Cubic Mg4La4Li3CdIn4 from first principles

This crystal was modelled from MgLaZnIn (F-43m) by replacing 25% of the Zn by Cd in an ordered pattern, then replacing Zn by Li.

Our DFT code relaxed the cell in r2SCAN, with our DFT code's soft PAW datasets, plane waves to 500 eV, Gaussian smearing of 0.1 eV. A copy was also relaxed with the hybrid HSE06 (our DFT code) and PBEsol (our DFT code).

Computing times, on virtual CPUs of a shared AMD EPYC server
Method | k-points | One run
r2SCAN (our DFT code) | 4×4×4 | 73 s on 1 CPU
r2SCAN (VASP) | 4×4×4 | not given
PBEsol (our DFT code) | 4×4×4 | 39 s on 1 CPU
r2SCAN+SOC (our DFT code) | 4×4×4 | 1.8 min on 2 CPUs
HSE06 (our DFT code) | 4×4×4 | 2.4 min on 6 CPUs
One run is the wall time to compute the 16-atom cell from scratch, at fixed geometry with those k-points, plus any analysis of its bands, orbitals and charges, which differs between methods.

HSE06 tends to make a metal's bands too wide and its moments too large, so a GGA is often nearer to measurement. The density of states is a broadened average over interpolated bands, and can be 20% or more from the value at the Fermi level itself.

data_Mg4La4Li3CdIn4
_symmetry_space_group_name_H-M 'P-43m'
_symmetry_Int_Tables_number 215
_cell_length_a 7.423
_cell_length_b 7.423
_cell_length_c 7.423
_cell_angle_alpha 90
_cell_angle_beta 90
_cell_angle_gamma 90
loop_
_atom_site_label
_atom_site_fract_x
_atom_site_fract_y
_atom_site_fract_z
Mg1 0.2503 0.2503 0.2503
Cd1 0 0 0
Li1 0 0.5 0.5
In1 0.5 0.5 0.5
In2 0 0 0.5
La1 0.2479 0.2479 0.7521

At 0 K, PBEsol finds no imaginary vibration at the zone centre.

Property | r2SCAN | HSE06 | PBEsol
Formation energy (eV/atom) | −0.395 | −0.399 | −0.337
Volume per atom (Å³) | 25.56 | 25.53 | 24.67
Bulk modulus (GPa) | 44 | 44 | 46
Density of states within 0.4 eV of E_F (states/eV per atom) | 0.42 | 0.37 | 0.46
Shear modulus (GPa) | 24 | 24 | 25
Debye temperature from elasticity (K) | 246 | 247 | 247

It has no band gap in r2SCAN. It has none in HSE06 either. GAM in the program VASP disagrees on the density of states within 0.4 eV of E_F, giving 0.92 states/eV per atom.